Computed properties of NiAu2Ga (Pmmm)

NiAu2Ga was modelled from NiAu2Zn (Pmmm) by replacing Zn by Ga.

Our DFT code relaxed the cell in r2SCAN, with our DFT code's soft PAW datasets, plane waves to 500 eV, Gaussian smearing of 0.1 eV. A copy was also relaxed with the hybrid HSE06 (our DFT code) and PBEsol (our DFT code).

Computing times, on virtual CPUs of a shared AMD EPYC server
Method | k-points | One run
r2SCAN (our DFT code) | 12×10×6 | 58 s on 1 CPU
r2SCAN (VASP) | 12×10×6 | not given
PBEsol (our DFT code) | 12×10×6 | 38 s on 1 CPU
r2SCAN+rVV10 (our DFT code) | 12×10×6 | 32 s on 1 CPU
HSE06 (our DFT code) | 10×8×5 | 71 s on 2 CPUs
One run is the wall time to compute the 4-atom cell from scratch, at fixed geometry with those k-points, plus any analysis of its bands, orbitals and charges, which differs between methods.

A machine-learned potential finds that this structure, once disturbed, distorts and gains at least 36 meV per atom. The properties listed below are for a state with no moment on Ni. The Fermi velocity is from interpolated bands, which at times puts it 10 to 20% too low. HSE06 tends to make a metal's bands too wide and its moments too large, so a GGA is often nearer to measurement. The density of states is a broadened average over interpolated bands, and can be 20% or more from the value at the Fermi level itself.

The crystal is orthorhombic (Pmmm). Its primitive cell in extended XYZ format, in Å:
4
Lattice="3.0664 0 0 0 3.5766 0 0 0 5.5412" pbc="T T T"
Ni 0 0 0
Ga 0 0 2.771
Au 1.533 1.788 1.354
Au 1.533 1.788 4.187

At 0 K, r2SCAN finds no imaginary vibration at the zone centre, though PBEsol finds almost no stiffness against one strain. In r2SCAN it is unstable against its elements.

Property | r2SCAN | HSE06 | PBEsol
Formation energy (eV/atom) | 0.022 | −0.004 | −0.039
Volume per atom (Å³) | 15.19 | 15.18 | 14.87
Density of states at E_F (states/eV per atom) | 0.55 | 0.36 | 0.59
Highest phonon at Γ (cm⁻¹) | 181 | 191 | 193
Mean Fermi velocity (10⁵ m/s) | 5.4 | 7.8 | 5.1

It has no band gap in r2SCAN. It has none in HSE06 either. VdW-DF2 in the program VASP has no result, as it relaxes the crystal to another structure. The machine-learned potential MACE-MPA-0 has no result, as it relaxes the crystal to another structure.